Relaxed structures: CaTl

One point defect at a time was put into CaTl: Tl vacancy; H interstitial. The perfect cell has 32 atoms. Its lattice was held, and the atoms relaxed.

CaTl (Pm-3m), relaxed in r2SCAN:
{"group": "Pm-3m", "cell": {"a": 3.858}, "sites": [["Ca", "1a", 0, 0, 0], ["Tl", "1b", 0.5, 0.5, 0.5]]}

CaTl (Pm-3m), relaxed in r2SCAN+D4:
{"group": "Pm-3m", "cell": {"a": 3.844}, "sites": [["Ca", "1a", 0, 0, 0], ["Tl", "1b", 0.5, 0.5, 0.5]]}

A neutral Tl vacancy in CaTl (Pm-3m), 32-atom cell, relaxed in r2SCAN:
{"group": "Fm-3m", "cell": {"a": 15.431}, "sites": [["Ca", "32f", 0.1236, 0.1236, 0.1236], ["Ca", "32f", 0.1244, 0.1244, 0.3756], ["Tl", "4b", 0, 0, 0.5], ["Tl", "8c", 0.25, 0.25, 0.25], ["Tl", "24d", 0, 0.25, 0.25], ["Tl", "24e", 0, 0, 0.2477]]}

A neutral Tl vacancy in CaTl (Pm-3m), 32-atom cell, relaxed in PBE:
{"group": "Fm-3m", "cell": {"a": 15.607}, "sites": [["Ca", "32f", 0.1234, 0.1234, 0.1234], ["Ca", "32f", 0.1244, 0.1244, 0.3756], ["Tl", "4b", 0, 0, 0.5], ["Tl", "8c", 0.25, 0.25, 0.25], ["Tl", "24d", 0, 0.25, 0.25], ["Tl", "24e", 0, 0, 0.2484]]}

A neutral Tl vacancy in CaTl (Pm-3m), 32-atom cell, relaxed in r2SCAN+D4:
{"group": "Fm-3m", "cell": {"a": 15.377}, "sites": [["Ca", "32f", 0.1234, 0.1234, 0.1234], ["Ca", "32f", 0.1244, 0.1244, 0.3756], ["Tl", "4b", 0, 0, 0.5], ["Tl", "8c", 0.25, 0.25, 0.25], ["Tl", "24d", 0, 0.25, 0.25], ["Tl", "24e", 0, 0, 0.2478]]}

A neutral H interstitial in CaTl (Pm-3m), 32-atom cell, relaxed in r2SCAN:
{"group": "Fmm2", "cell": {"a": 15.431, "b": 15.431, "c": 15.431}, "sites": [["Ca", "8c", 0, 0.1212, 0.6193], ["Ca", "8c", 0, 0.1212, 0.3769], ["Ca", "8c", 0, 0.125, 0.8731], ["Ca", "8c", 0, 0.1251, 0.1232], ["Ca", "16e", 0.2483, 0.1271, 0.871], ["Ca", "16e", 0.2483, 0.1271, 0.1252], ["H", "4a", 0, 0, 0.4982], ["Tl", "8d", 0.1234, 0, 0.9981], ["Tl", "8d", 0.1251, 0, 0.2489], ["Tl", "8d", 0.1251, 0, 0.7473], ["Tl", "8d", 0.1436, 0, 0.4981], ["Tl", "16e", 0.1202, 0.25, 0.7481], ["Tl", "16e", 0.1251, 0.2492, 0.4981]]}

A neutral H interstitial in CaTl (Pm-3m), 32-atom cell, relaxed in PBE:
{"group": "Fmm2", "cell": {"a": 15.607, "b": 15.607, "c": 15.607}, "sites": [["Ca", "8c", 0, 0.1209, 0.6272], ["Ca", "8c", 0, 0.1209, 0.869], ["Ca", "8c", 0, 0.1252, 0.1229], ["Ca", "8c", 0, 0.1252, 0.3733], ["Ca", "16e", 0.2482, 0.1271, 0.121], ["Ca", "16e", 0.2482, 0.1271, 0.3752], ["H", "4a", 0, 0, 0.7479], ["Tl", "8d", 0.123, 0, 0.2481], ["Tl", "8d", 0.125, 0, 0.9972], ["Tl", "8d", 0.125, 0, 0.4989], ["Tl", "8d", 0.1435, 0, 0.7481], ["Tl", "16e", 0.1204, 0.25, 0.4981], ["Tl", "16e", 0.125, 0.2492, 0.7481]]}

A neutral H interstitial in CaTl (Pm-3m), 32-atom cell, relaxed in r2SCAN+D4:
{"group": "Fmm2", "cell": {"a": 15.377, "b": 15.377, "c": 15.377}, "sites": [["Ca", "8d", 0.1211, 0, 0.3693], ["Ca", "8d", 0.1212, 0, 0.127], ["Ca", "8d", 0.1249, 0, 0.8731], ["Ca", "8d", 0.125, 0, 0.6232], ["Ca", "16e", 0.1272, 0.2482, 0.8753], ["Ca", "16e", 0.1273, 0.2482, 0.6208], ["H", "4a", 0, 0, 0.2482], ["Tl", "8c", 0, 0.1236, 0.7481], ["Tl", "8c", 0, 0.1252, 0.4972], ["Tl", "8c", 0, 0.1252, 0.9991], ["Tl", "8c", 0, 0.1439, 0.248], ["Tl", "16e", 0.2491, 0.1252, 0.2481], ["Tl", "16e", 0.25, 0.1199, 0.4981]]}
